P2Te2O7 (C2/m)

P2Te2O7 was modelled from Bi2Te2O7 (C2/m) by replacing Bi by P.

The geometry is from HSE06 (our DFT code, 420 eV cutoff) under symmetry constraints. Single-point runs followed with the hybrid DD-r2SCANH+SOC (our DFT code). Values from r2SCAN (our DFT code) follow a separate relaxation.

Computing times, on virtual CPUs of a shared AMD EPYC server
Method | k-points | One run
HSE06 (our DFT code) | 6×6×6 | 72 s on 6 CPUs
HSE06 (VASP) | 3×3×3 | not given
r2SCAN (our DFT code) | 6×6×6 | 82 s on 1 CPU
r2SCAN+rVV10 (our DFT code) | 6×6×6 | 37 s on 1 CPU
DD-r2SCANH+SOC (our DFT code) | 3×3×3 | 2.1 min on 4 CPUs
One run is the wall time to compute the 11-atom cell from scratch, at fixed geometry with those k-points, plus any analysis of its bands, orbitals and charges, which differs between methods. One run of DD-r2SCANH+SOC (our DFT code) leaves out the run for its permittivity. Semilocal runs correct the energies, forces and stresses of HSE06 (VASP) for a coarse k-mesh, and a single run's time leaves them out.

An atom moved by 1.3 Å as the cell relaxed, so its bonds may not be those that it was built with. The cell's proportions changed by 33% as it relaxed. A machine-learned potential finds that this structure, once disturbed, distorts and gains at least 87 meV per atom. The formation energy's elemental references include orthorhombic P. DD-r2SCANH is a dielectric-dependent global hybrid on r2SCAN, whose share of exact exchange is 1/ε∞. By the cell's electronic permittivity in r2SCAN, 1/ε∞ is 24.8%.

The crystal is monoclinic (C2/m). Its primitive cell in POSCAR format:
P2Te2O7
1.0
3.9511 -3.7434 -0.6294
3.9511 3.7434 -0.6294
-1.6425 0 6.4344
O Te P
7 2 2
Direct
0 0 0.5
0.3769 0.3769 0.0434
0.6231 0.6231 0.9566
0.1658 0.5234 0.6947
0.8342 0.4766 0.3053
0.4766 0.8342 0.3053
0.5234 0.1658 0.6947
0.2318 0.2318 0.4826
0.7682 0.7682 0.5174
0.6636 0.3364 0
0.3364 0.6636 0

Method | Band gap (eV) | Formation energy (eV/atom) | Volume per atom (Å³)
HSE06 | 2.65 | −1.023 | 16.60
r2SCAN | 1.80 | −1.098 | 15.51
DD-r2SCANH+SOC | 3.49 | n/a | n/a

In HSE06 the gap is indirect. LDA in the program VASP disagrees on the volume per atom, giving 13.84 Å³. The machine-learned potential MACE-MPA-0 has no result, as it relaxes the crystal to another structure.

At 0 K, PBEsol in our DFT code finds it unstable, with imaginary vibration at the zone centre (down to 256i cm⁻¹).